Relaxed structures: Ba2ZnBi2

In Ba2ZnBi2, every Zn atom was replaced by Sn, Hg or Pb. Each began in the structure of Ba2ZnBi2, and the atoms and the lattice relaxed within its symmetry.

Ba2ZnBi2 (Ibam), relaxed in r2SCAN (VASP):
{"group": "Ibam", "cell": {"a": 7.349, "b": 14.465, "c": 7.146}, "sites": [["Ba", "8j", 0.2075, 0.365, 0.5], ["Bi", "8j", 0.2081, 0.1126, 0.5], ["Zn", "4a", 0, 0, 0.25]]}

Ba2ZnBi2 (Ibam), relaxed in PBEsol (GPAW):
{"group": "Ibam", "cell": {"a": 7.257, "b": 14.289, "c": 7.056}, "sites": [["Ba", "8j", 0.2079, 0.3653, 0.5], ["Bi", "8j", 0.209, 0.1135, 0.5], ["Zn", "4a", 0, 0, 0.25]]}

Ba2SnBi2 (Ibam), relaxed in PBEsol (GPAW):
{"group": "Ibam", "cell": {"a": 7.473, "b": 14.675, "c": 7.381}, "sites": [["Ba", "8j", 0.2011, 0.3637, 0.5], ["Bi", "8j", 0.2305, 0.1244, 0.5], ["Sn", "4a", 0, 0, 0.25]]}

Ba2HgBi2 (Ibam), relaxed in r2SCAN (VASP):
{"group": "Ibam", "cell": {"a": 7.445, "b": 14.673, "c": 7.384}, "sites": [["Ba", "8j", 0.2118, 0.3666, 0.5], ["Bi", "8j", 0.2227, 0.1199, 0.5], ["Hg", "4a", 0, 0, 0.25]]}

Ba2HgBi2 (Ibam), relaxed in PBEsol (GPAW):
{"group": "Ibam", "cell": {"a": 7.356, "b": 14.507, "c": 7.277}, "sites": [["Ba", "8j", 0.2111, 0.3664, 0.5], ["Bi", "8j", 0.2229, 0.1206, 0.5], ["Hg", "4a", 0, 0, 0.25]]}

Ba2PbBi2 (Ibam), relaxed in PBEsol (GPAW):
{"group": "Ibam", "cell": {"a": 7.602, "b": 14.772, "c": 7.436}, "sites": [["Ba", "8j", 0.1981, 0.3625, 0.5], ["Bi", "8j", 0.2367, 0.1254, 0.5], ["Pb", "4a", 0, 0, 0.25]]}

Ba2SnBi2 (Ibam), held on the lattice of Ba2ZnBi2, relaxed in r2SCAN (VASP):
{"group": "Ibam", "cell": {"a": 7.348, "b": 14.465, "c": 7.146}, "sites": [["Ba", "8j", 0.1989, 0.3647, 0.5], ["Bi", "8j", 0.2313, 0.1279, 0.5], ["Sn", "4a", 0, 0, 0.25]]}

Ba2SnBi2 (Ibam), held on the lattice of Ba2ZnBi2, relaxed in PBEsol (GPAW):
{"group": "Ibam", "cell": {"a": 7.256, "b": 14.287, "c": 7.057}, "sites": [["Ba", "8j", 0.1981, 0.366, 0.5], ["Bi", "8j", 0.2292, 0.1294, 0.5], ["Sn", "4a", 0, 0, 0.25]]}
